Relaxed structures: TiMo3S7Te

In TiMo3S7Te, one Mo atom in 9 (site 3 of 3) was replaced by Sc or Ta. All runs used one cell of 36 atoms, in which the atoms and the lattice relaxed.

Sc substituting for Mo (site 3 of 3) in TiMo3S7Te (P3m1), 1 in 9, spin-polarized, relaxed in rVV10:
{"group": "P31m", "cell": {"a": 5.734, "c": 25.205}, "sites": [["Mo", "2b", "1/3", "2/3", 0.1223], ["Mo", "3c", 0, 0.3334, 0.8808], ["Mo", "3c", 0, 0.3334, 0.364], ["S", "1a", 0, 0, 0.3024], ["S", "1a", 0, 0, 0.4253], ["S", "1a", 0, 0, 0.8196], ["S", "1a", 0, 0, 0.9423], ["S", "2b", "1/3", "2/3", 0.3025], ["S", "2b", "1/3", "2/3", 0.4253], ["S", "2b", "1/3", "2/3", 0.8195], ["S", "2b", "1/3", "2/3", 0.9421], ["S", "3c", 0, 0.3333, 0.6987], ["S", "3c", 0, 0.3551, 0.1843], ["S", "3c", 0, 0.3552, 0.0605], ["Sc", "1a", 0, 0, 0.1224], ["Te", "3c", 0, 0.3333, 0.5571], ["Ti", "1a", 0, 0, 0.6428], ["Ti", "2b", "1/3", "2/3", 0.6427]]}

Sc substituting for Mo (site 3 of 3) in TiMo3S7Te (P3m1), 1 in 9, spin-polarized, relaxed in r2SCAN+rVV10:
{"group": "P31m", "cell": {"a": 5.652, "c": 25.235}, "sites": [["Mo", "2b", "1/3", "2/3", 0.1223], ["Mo", "3c", 0, 0.3334, 0.881], ["Mo", "3c", 0, 0.3334, 0.3639], ["S", "1a", 0, 0, 0.3032], ["S", "1a", 0, 0, 0.4244], ["S", "1a", 0, 0, 0.8205], ["S", "1a", 0, 0, 0.9416], ["S", "2b", "1/3", "2/3", 0.3034], ["S", "2b", "1/3", "2/3", 0.4245], ["S", "2b", "1/3", "2/3", 0.8205], ["S", "2b", "1/3", "2/3", 0.9415], ["S", "3c", 0, 0.3333, 0.6983], ["S", "3c", 0, 0.3561, 0.1835], ["S", "3c", 0, 0.3562, 0.0613], ["Sc", "1a", 0, 0, 0.1224], ["Te", "3c", 0, 0.3333, 0.5572], ["Ti", "1a", 0, 0, 0.6426], ["Ti", "2b", "1/3", "2/3", 0.6426]]}

Ta substituting for Mo (site 3 of 3) in TiMo3S7Te (P3m1), 1 in 9, spin-polarized, relaxed in rVV10:
{"group": "P31m", "cell": {"a": 5.684, "c": 25.339}, "sites": [["Mo", "2b", "1/3", "2/3", 0.1224], ["Mo", "3c", 0, 0.3333, 0.8806], ["Mo", "3c", 0, 0.3333, 0.364], ["S", "1a", 0, 0, 0.3025], ["S", "1a", 0, 0, 0.4254], ["S", "1a", 0, 0, 0.8193], ["S", "1a", 0, 0, 0.942], ["S", "2b", "1/3", "2/3", 0.3025], ["S", "2b", "1/3", "2/3", 0.4254], ["S", "2b", "1/3", "2/3", 0.8193], ["S", "2b", "1/3", "2/3", 0.942], ["S", "3c", 0, 0.3333, 0.6992], ["S", "3c", 0, 0.3382, 0.0609], ["S", "3c", 0, 0.3382, 0.1841], ["Ta", "1a", 0, 0, 0.1225], ["Te", "3c", 0, 0.3333, 0.5565], ["Ti", "1a", 0, 0, 0.643], ["Ti", "2b", "1/3", "2/3", 0.643]]}

Ta substituting for Mo (site 3 of 3) in TiMo3S7Te (P3m1), 1 in 9, spin-polarized, relaxed in r2SCAN+rVV10:
{"group": "P31m", "cell": {"a": 5.604, "c": 25.368}, "sites": [["Mo", "2b", "1/3", "2/3", 0.1223], ["Mo", "3c", 0, 0.3333, 0.8809], ["Mo", "3c", 0, 0.3333, 0.3638], ["S", "1a", 0, 0, 0.3032], ["S", "1a", 0, 0, 0.4243], ["S", "1a", 0, 0, 0.8204], ["S", "1a", 0, 0, 0.9415], ["S", "2b", "1/3", "2/3", 0.3032], ["S", "2b", "1/3", "2/3", 0.4243], ["S", "2b", "1/3", "2/3", 0.8204], ["S", "2b", "1/3", "2/3", 0.9415], ["S", "3c", 0, 0.3333, 0.6989], ["S", "3c", 0, 0.3384, 0.0616], ["S", "3c", 0, 0.3384, 0.1832], ["Ta", "1a", 0, 0, 0.1223], ["Te", "3c", 0, 0.3333, 0.557], ["Ti", "1a", 0, 0, 0.6429], ["Ti", "2b", "1/3", "2/3", 0.6429]]}
